Cs6O2ICl (P-6m2)

Cs6O2ICl was built from Cs3OI (P63/mmc) by replacing 50% of the I by Cl in an ordered pattern.

The geometry is from PBE (VASP, 520 eV cutoff) under symmetry constraints. Single-point runs followed with the hybrid HSE06@PBE (GPAW) and rSCAN (Quantum ESPRESSO). Values from the machine-learned potential SevenNet-l3i5 follow a separate relaxation.

Computing times, on virtual CPUs of a shared server
Method | k-points | One run
PBE (VASP) | 3×3×3 | not given
rSCAN (Quantum ESPRESSO) | 3×3×3 | 7 min on 6 CPUs
HSE06@PBE (GPAW) | 2×2×2 | not given
SevenNet-l3i5 | n/a | under 1 s on 1 CPU
One run is the wall time to compute the 10-atom cell from scratch, at fixed geometry with those k-points, plus any analysis of its bands, orbitals and charges, which differs between methods.

Spin-orbit coupling is left out of the properties listed below, though the crystal holds I. The formation energy's elemental references include the I2 molecule.

The crystal is hexagonal (P-6m2). Its primitive cell in fractional coordinates:
a, b, c = 8.107, 8.107, 7.296 Å; α, β, γ = 90°, 90°, 120°
O 0 0 0.5004
O 0 0 0.9996
Cl 0.6667 0.3333 0.25
I 0.3333 0.6667 0.75
Cs 0.3118 0.1559 0.75
Cs 0.6891 0.8446 0.25
Cs 0.8441 0.1559 0.75
Cs 0.1554 0.8446 0.25
Cs 0.8441 0.6882 0.75
Cs 0.1554 0.3109 0.25

Cs has 2 Cl at 4.06 to 4.42, 2 I at 4.06 to 4.42 and 2 O at 2.85 Å.

Band gap (eV): PBE gives 1.63, HSE06@PBE gives 3.05, rSCAN gives 1.93
Formation energy (eV/atom): PBE gives −1.346, SevenNet-l3i5 gives −1.335
Volume per atom (Å³): PBE gives 41.53, SevenNet-l3i5 gives 41.29
Bulk modulus (GPa): SevenNet-l3i5 gives 14
Harmonic-mean electron mass (m_e): PBE gives 0.367, rSCAN gives 0.376
Mean electronic permittivity: PBE gives 3.26

In PBE the valence edge is mainly O p. Local-orbital LDA in the program SIESTA disagrees on the volume per atom, giving 33.65 Å³.

At 0 K, PBE finds a vibration that is very soft or unstable.